Relaxed structures: HfZr3CN3

In HfZr3CN3, one Hf atom in 4 was replaced by Ti or Mo. All runs used one cell of 32 atoms, in which the atoms and the lattice relaxed.

Ti substituting for Hf in HfZr3CN3 (Pmmm), 1 in 4, relaxed in r2SCAN:
{"group": "Fmmm", "cell": {"a": 9.171, "b": 12.983, "c": 13.01}, "sites": [["C", "8d", 0.25, 0, 0.25], ["C", "8f", 0.25, 0.25, 0.25], ["Hf", "4b", 0, 0, 0.5], ["Hf", "8h", 0, 0.2476, 0], ["N", "8e", 0.25, 0.25, 0], ["N", "8g", 0.2477, 0, 0.5], ["N", "16m", 0, 0.1245, 0.1191], ["N", "16m", 0, 0.1251, 0.3809], ["Ti", "4a", 0, 0, 0], ["Zr", "8c", 0, 0.25, 0.25], ["Zr", "8i", 0, 0, 0.2477], ["Zr", "32p", 0.2481, 0.1241, 0.1265]]}

Ti substituting for Hf in HfZr3CN3 (Pmmm), 1 in 4, relaxed in PBEsol:
{"group": "Fmmm", "cell": {"a": 9.104, "b": 12.894, "c": 12.905}, "sites": [["C", "8d", 0.25, 0, 0.25], ["C", "8f", 0.25, 0.25, 0.25], ["Hf", "4b", 0, 0, 0.5], ["Hf", "8h", 0, 0.2479, 0], ["N", "8e", 0.25, 0.25, 0], ["N", "8g", 0.2494, 0, 0.5], ["N", "16m", 0, 0.1239, 0.1197], ["N", "16m", 0, 0.125, 0.3798], ["Ti", "4a", 0, 0, 0], ["Zr", "8c", 0, 0.25, 0.25], ["Zr", "8i", 0, 0, 0.248], ["Zr", "32p", 0.2483, 0.1243, 0.1259]]}

Mo substituting for Hf in HfZr3CN3 (Pmmm), 1 in 4, relaxed in r2SCAN:
{"group": "Fmmm", "cell": {"a": 9.178, "b": 12.982, "c": 13.012}, "sites": [["C", "8d", 0.25, 0, 0.25], ["C", "8f", 0.25, 0.25, 0.25], ["Hf", "4b", 0, 0, 0.5], ["Hf", "8h", 0, 0.2474, 0], ["Mo", "4a", 0, 0, 0], ["N", "8e", 0.25, 0.25, 0], ["N", "8g", 0.2411, 0, 0.5], ["N", "16m", 0, 0.1251, 0.3803], ["N", "16m", 0, 0.1286, 0.1232], ["Zr", "8c", 0, 0.25, 0.25], ["Zr", "8i", 0, 0, 0.2471], ["Zr", "32p", 0.247, 0.1238, 0.126]]}

Mo substituting for Hf in HfZr3CN3 (Pmmm), 1 in 4, relaxed in PBEsol:
{"group": "Fmmm", "cell": {"a": 9.108, "b": 12.886, "c": 12.909}, "sites": [["C", "8d", 0.25, 0, 0.25], ["C", "8f", 0.25, 0.25, 0.25], ["Hf", "4b", 0, 0, 0.5], ["Hf", "8h", 0, 0.2478, 0], ["Mo", "4a", 0, 0, 0], ["N", "8e", 0.25, 0.25, 0], ["N", "8g", 0.2443, 0, 0.5], ["N", "16m", 0, 0.1249, 0.3794], ["N", "16m", 0, 0.1269, 0.1229], ["Zr", "8c", 0, 0.25, 0.25], ["Zr", "8i", 0, 0, 0.2477], ["Zr", "32p", 0.2474, 0.1241, 0.1256]]}
